Crystal record: SnGe4Pb (C2)

SnGe4Pb was derived from SnGe4Si (C2; itself made from Ge by substitution) by replacing Si by Pb.

The geometry is from PBEsol (GPAW, 550 eV cutoff) under symmetry constraints. Values from the machine-learned potential SevenNet-l3i5 and revPBE (VASP) follow a separate relaxation.

Computing times, on virtual CPUs of a shared server
Method | k-points | One run
PBEsol (GPAW) | 5×5×4 | 2.2 min on 6 CPUs
revPBE (VASP) | 5×5×4 | not given
r2SCAN+rVV10 (VASP) | 5×5×4 | not given
SevenNet-l3i5 | n/a | 1.3 s on 1 CPU
One run is the wall time to compute the 12-atom cell from scratch, at fixed geometry with those k-points, plus any analysis of its bands, orbitals and charges, which differs between methods.

The density of states is a broadened average over interpolated bands, and can be 20% or more from the value at the Fermi level itself.

The crystal is monoclinic, C2 (No. 5), with a = 9.135 Å, b = 9.127 Å, c = 6.760 Å, β = 90.3°. Its sites are Pb 4c (0.401, 0.489, 0.245); Ge 2b (0, 0.597, 1/2), 2a (0, 0.398, 0), 4c (0.110, 0.767, 0.239), 4c (0.075, 0.240, 0.293), 4c (0.204, 0.402, 0.543); Sn 4c (0.295, 0.106, 0.078).

Property | PBEsol | SevenNet-l3i5 | revPBE
Formation energy (eV/atom) | 0.169 | 0.188 | 0.210
Volume per atom (Å³) | 23.48 | 25.09 | 25.59
Density of states within 0.4 eV of E_F (states/eV per atom) | 0.30 | n/a | 0.35

It has no band gap in PBEsol.

At 0 K, SevenNet-l3i5 finds a vibration that is very soft or unstable. In PBEsol it is unstable against its elements.